Crystal record: Ni2Pt2Al5Si3 (Fmm2)

Ni2Pt2Al5Si3 was built from PtAl2 (Fm-3m) by making a 1 + 1 superlattice of Pt and Ni (110) planes, then replacing 37.5% of the Al by Si in an ordered pattern.

How was it computed?
We optimised the atoms and lattice with plane-wave r2SCAN in VASP, keeping the symmetry. For comparison we relaxed it with the machine-learned potential MACE-MPA-0.

Computing times, on virtual CPUs of a shared Intel Xeon server
Method | k-points | One run
r2SCAN (VASP) | 6×6×6 | not given
r2SCAN (GPAW) | 6×6×6 | 7.8 min on 8 CPUs
OFR2 (VASP) | 6×6×6 | not given
MACE-MPA-0 | n/a | under 1 s on 1 CPU
One run is the wall time to compute the 12-atom cell from scratch, at fixed geometry with those k-points, plus any analysis of its bands, orbitals and charges, which differs between methods.

The properties listed below are for a state with no moment on Ni. The density of states is a broadened average over interpolated bands, and can be 20% or more from the value at the Fermi level itself.

Where are the atoms?
Orthorhombic, Fmm2 (No. 42), with a = 7.894 Å, b = 7.919 Å, c = 11.664 Å
Al 4a (0, 0, 0.6396), 4a (0, 0, 0.1288), 8b (1/4, 1/4, 0.3654), 4a (0, 0, 0.8694)
Si 4a (0, 0, 0.3604), 8b (1/4, 1/4, 0.1374)
Ni 8c (0, 0.245, 0.2473)
Pt 8d (0.258, 0, 0.0008)

What does the calculation predict?
Formation energy (eV/atom): r2SCAN gives −0.676, MACE-MPA-0 gives −0.640
Volume per atom (Å³): r2SCAN gives 15.19, MACE-MPA-0 gives 15.58
Bulk modulus (GPa): MACE-MPA-0 gives 136
Density of states within 0.4 eV of E_F (states/eV per atom): r2SCAN gives 0.31

It has no band gap in r2SCAN.

What is known of its stability?
At 0 K, MACE-MPA-0 finds no imaginary vibration in a supercell of 48 atoms. Its r2SCAN energy of mixing from NiPtAl4 and NiPtSi4 in the P4/mmm structure is −96 meV/atom.